Relaxed structures: MoN

A uniaxial stress strained MoN along [0001]. Positive strain is tensile. The atoms and the rest of the lattice relaxed, so that the only stress is the imposed one.

MoN (P63mc), relaxed in r2SCAN+D3(BJ)-ATM:
{"group": "P6_3mc", "cell": {"a": 5.721, "c": 5.635}, "sites": [["Mo", "2a", 0, 0, 0.4867], ["Mo", "6c", 0.0279, 0.514, 0.9924], ["N", "2b", "1/3", "2/3", 0.7173], ["N", "6c", 0.1666, 0.3331, 0.2486]]}

MoN (P63mc), -1% uniaxial strain along [0001], relaxed in r2SCAN:
{"group": "P6_3mc", "cell": {"a": 5.753, "c": 5.585}, "sites": [["Mo", "2a", 0, 0, 0.4874], ["Mo", "6c", 0.0295, 0.5147, 0.9921], ["N", "2b", "1/3", "2/3", 0.7162], ["N", "6c", 0.1664, 0.3328, 0.249]]}

MoN (P63mc), -1% uniaxial strain along [0001], relaxed in PBEsol:
{"group": "P6_3mc", "cell": {"a": 5.697, "c": 5.571}, "sites": [["Mo", "2a", 0, 0, 0.4868], ["Mo", "6c", 0.0217, 0.5109, 0.9921], ["N", "2b", "1/3", "2/3", 0.7216], ["N", "6c", 0.1665, 0.333, 0.2474]]}

MoN (P63mc), -1% uniaxial strain along [0001], relaxed in r2SCAN+D3(BJ)-ATM:
{"group": "P6_3mc", "cell": {"a": 5.739, "c": 5.581}, "sites": [["Mo", "2a", 0, 0, 0.4876], ["Mo", "6c", 0.029, 0.5145, 0.992], ["N", "2b", "1/3", "2/3", 0.7162], ["N", "6c", 0.1664, 0.3329, 0.2491]]}

MoN (P63mc), -2% uniaxial strain along [0001], relaxed in r2SCAN:
{"group": "P6_3mc", "cell": {"a": 5.774, "c": 5.529}, "sites": [["Mo", "2a", 0, 0, 0.4881], ["Mo", "6c", 0.0304, 0.5152, 0.9918], ["N", "2b", "1/3", "2/3", 0.7152], ["N", "6c", 0.1662, 0.3325, 0.2494]]}

MoN (P63mc), -2% uniaxial strain along [0001], relaxed in PBEsol:
{"group": "P6_3mc", "cell": {"a": 5.717, "c": 5.515}, "sites": [["Mo", "2a", 0, 0, 0.4876], ["Mo", "6c", 0.0231, 0.5115, 0.9919], ["N", "2b", "1/3", "2/3", 0.7203], ["N", "6c", 0.1664, 0.3328, 0.2478]]}

MoN (P63mc), -2% uniaxial strain along [0001], relaxed in r2SCAN+D3(BJ)-ATM:
{"group": "P6_3mc", "cell": {"a": 5.759, "c": 5.524}, "sites": [["Mo", "2a", 0, 0, 0.4883], ["Mo", "6c", 0.0301, 0.515, 0.9917], ["N", "2b", "1/3", "2/3", 0.715], ["N", "6c", 0.1663, 0.3326, 0.2495]]}

MoN (P63mc), -3% uniaxial strain along [0001], relaxed in r2SCAN:
{"group": "P6_3mc", "cell": {"a": 5.797, "c": 5.473}, "sites": [["Mo", "2a", 0, 0, 0.4887], ["Mo", "6c", 0.0315, 0.5158, 0.9916], ["N", "2b", "1/3", "2/3", 0.714], ["N", "6c", 0.166, 0.332, 0.2498]]}

MoN (P63mc), -3% uniaxial strain along [0001], relaxed in r2SCAN+D3(BJ)-ATM:
{"group": "P6_3mc", "cell": {"a": 5.782, "c": 5.468}, "sites": [["Mo", "2a", 0, 0, 0.4889], ["Mo", "6c", 0.031, 0.5155, 0.9915], ["N", "2b", "1/3", "2/3", 0.714], ["N", "6c", 0.166, 0.3321, 0.2499]]}

MoN (P63mc), -3% uniaxial strain along [0001], other dimensions held, relaxed in r2SCAN:
{"group": "P6_3mc", "cell": {"a": 5.735, "c": 5.473}, "sites": [["Mo", "2a", 0, 0, 0.4894], ["Mo", "6c", 0.0295, 0.5147, 0.9913], ["N", "2b", "1/3", "2/3", 0.7142], ["N", "6c", 0.1663, 0.3325, 0.2498]]}

MoN (P63mc), -3% uniaxial strain along [0001], other dimensions held, relaxed in PBEsol:
{"group": "P6_3mc", "cell": {"a": 5.678, "c": 5.459}, "sites": [["Mo", "2a", 0, 0, 0.4887], ["Mo", "6c", 0.022, 0.511, 0.9915], ["N", "2b", "1/3", "2/3", 0.72], ["N", "6c", 0.1664, 0.3329, 0.2479]]}

MoN (P63mc), -3% uniaxial strain along [0001], other dimensions held, relaxed in r2SCAN+D3(BJ)-ATM:
{"group": "P6_3mc", "cell": {"a": 5.72, "c": 5.468}, "sites": [["Mo", "2a", 0, 0, 0.4895], ["Mo", "6c", 0.029, 0.5145, 0.9913], ["N", "2b", "1/3", "2/3", 0.7143], ["N", "6c", 0.1663, 0.3326, 0.2498]]}
